Relaxed structures: Ge2SiN4

One point defect at a time was put into Ge2SiN4: Ge vacancy (site 1 of 2); Ge vacancy (site 2 of 2); Si-on-Ge antisite (site 2 of 2). The perfect cell has 28 atoms. Its lattice was held, and the atoms relaxed.

A neutral Ge vacancy (site 1 of 2) in Ge2SiN4 (Cc), 28-atom cell, spin-polarized, relaxed in PBE:
27
Lattice="-0.0054 -4.7637 4.7544 -0.0054 4.7637 4.7544 -6.7884 0 0.0076" pbc="T T T"
N -3.638 0.069 0.345
Ge -2.535 -1.175 1.195
Ge -0.05 0.563 1.822
N -3.126 2.081 2.327
N -1.572 -0.241 2.44
N -5.323 -0.081 2.733
Si -1.696 2.94 2.944
Si -5.086 -1.806 2.984
Ge -0.871 -3.536 3.56
Ge -4.231 1.179 3.59
Ge -5.106 4.185 4.189
N -1.946 -2.434 4.54
N -5.368 2.387 4.483
N -4.82 -2.096 4.712
N -3.193 0.211 4.744
N -1.5 2.593 4.693
N -6.58 -4.436 4.762
N -0.114 0.127 4.989
Si -3.381 -2.968 5.335
Si -6.786 1.816 5.336
Ge -5.97 -1.154 5.898
Ge -3.385 0.56 6.53
N -0.286 -2.361 6.819
N -3.613 2.387 6.944
N -6.582 2.202 7.079
N -4.871 -0.333 7.154
N -1.84 -0.093 7.374

A neutral Ge vacancy (site 2 of 2) in Ge2SiN4 (Cc), 28-atom cell, spin-polarized, relaxed in PBE:
27
Lattice="-0.0054 -4.7637 4.7544 -0.0054 4.7637 4.7544 -6.7884 0 0.0076" pbc="T T T"
N -3.617 0.113 0.338
Ge -6.739 0.593 1.872
N -1.558 -0.197 2.38
N -5.243 -0.143 2.605
Si -5.117 -1.83 2.924
Si -1.702 2.948 2.967
Ge -1.756 -0.56 4.188
Ge -5.12 4.145 4.246
N -1.979 -2.398 4.406
N -4.828 -2.092 4.675
N -5.334 2.387 4.652
N -1.505 2.569 4.719
N -6.586 -4.401 4.804
N -3.31 0.221 4.753
N -0.165 0.073 4.98
Si -3.381 -2.909 5.34
Si -0.006 1.805 5.35
Ge -5.929 -1.197 5.919
Ge -2.571 3.586 5.922
Ge -3.373 0.537 6.551
N -3.689 2.375 6.817
N -3.104 -2.494 6.981
N -0.189 -2.343 6.97
N -6.556 2.049 7.097
N -4.859 -0.366 7.176
N -1.88 -0.089 7.488
Ge -0.857 1.188 8.32

A neutral Si-on-Ge antisite (site 2 of 2) in Ge2SiN4 (Cc), 28-atom cell, relaxed in PBE:
28
Lattice="-0.0054 -4.7637 4.7544 -0.0054 4.7637 4.7544 -6.7884 0 0.0076" pbc="T T T"
N -3.586 0.078 0.304
Ge -6.762 0.59 1.842
N -1.481 -0.302 2.397
N -3.202 2.075 2.384
N -5.23 -0.033 2.738
Si -5.071 -1.783 2.978
Si -1.724 2.936 2.964
Si -4.245 1.189 3.554
Ge -1.739 -0.575 4.197
Ge -5.087 4.147 4.185
N -5.305 2.296 4.445
N -1.972 -2.406 4.516
N -4.844 -2.125 4.713
N -3.251 0.358 4.72
N -1.427 2.637 4.694
N -6.588 -4.481 4.781
N -0.223 0.092 5.057
Si -6.763 1.808 5.33
Si -3.412 -2.968 5.369
Ge -5.967 -1.193 5.924
Ge -2.527 3.574 5.92
Ge -3.423 0.603 6.55
N -0.286 -2.358 6.869
N -3.651 2.423 6.875
N -4.915 -0.295 7.139
N -6.523 2.145 7.074
N -1.918 -0.096 7.422
Ge -0.856 1.191 8.298
